Crystal record: Sc2PdAl6 (P-3m1)

Sc2PdAl6 was modelled from Y2PdAl6 (P-3m1) by replacing Y by Sc.

We optimised the atoms and lattice with plane-wave r2SCAN in our DFT code, keeping the symmetry. We then ran the hybrid HSE06 (our DFT code) on the result. For comparison we relaxed it with PBEsol (our DFT code) and the machine-learned potential PET-MAD-S 1.6.

Computing times, on virtual CPUs of a shared AMD EPYC server
Method | k-points | One run
r2SCAN (our DFT code) | 7×7×6 | 46 s on 1 CPU
PBEsol (our DFT code) | 7×7×6 | 15 s on 1 CPU
rSCAN (VASP) | 7×7×6 | not given
OFR2 (VASP) | 7×7×6 | not given
HSE06 (our DFT code) | 7×7×6 | 40 s on 4 CPUs
HISS (our DFT code) | 7×7×6 | 37 s on 4 CPUs
PET-MAD-S 1.6 | n/a | under 1 s on 1 CPU
One run is the wall time to compute the 9-atom cell from scratch, at fixed geometry with those k-points, plus any analysis of its bands, orbitals and charges, which differs between methods.

HSE06 tends to make a metal's bands too wide and its moments too large, so a GGA is often nearer to measurement. The density of states is a broadened average over interpolated bands, and can be 20% or more from the value at the Fermi level itself.

data_Sc2PdAl6
_symmetry_space_group_name_H-M 'P-3m1'
_symmetry_Int_Tables_number 164
_cell_length_a 5.603
_cell_length_b 5.603
_cell_length_c 5.814
_cell_angle_alpha 90
_cell_angle_beta 90
_cell_angle_gamma 120
loop_
_atom_site_label
_atom_site_fract_x
_atom_site_fract_y
_atom_site_fract_z
Al1 0.3462 0.1731 0.3183
Sc1 0.3333 0.6667 0.1248
Pd1 0 0 0

Property | Method and value
Formation energy (eV/atom) | r2SCAN gives −0.529, PBEsol gives −0.502, PET-MAD-S 1.6 gives −0.528
Volume per atom (Å³) | r2SCAN gives 17.56, PBEsol gives 17.39, PET-MAD-S 1.6 gives 17.44
Bulk modulus (GPa) | PBEsol gives 95, PET-MAD-S 1.6 gives 87
Density of states at E_F (states/eV per atom) | r2SCAN gives 0.46, HSE06 gives 0.39, PBEsol gives 0.49
Shear modulus (GPa) | PBEsol gives 37, PET-MAD-S 1.6 gives 44
Debye temperature from elasticity (K) | PBEsol gives 400, PET-MAD-S 1.6 gives 434
Highest phonon at Γ (cm⁻¹) | PBEsol gives 381, PET-MAD-S 1.6 gives 373

It has no band gap in r2SCAN. It has none in HSE06 or HISS either.

At 0 K, PBEsol finds an imaginary vibration in a supercell of 72 atoms, which may only come from too few k-points, though PBEsol in the program VASP finds no imaginary vibration at the zone centre.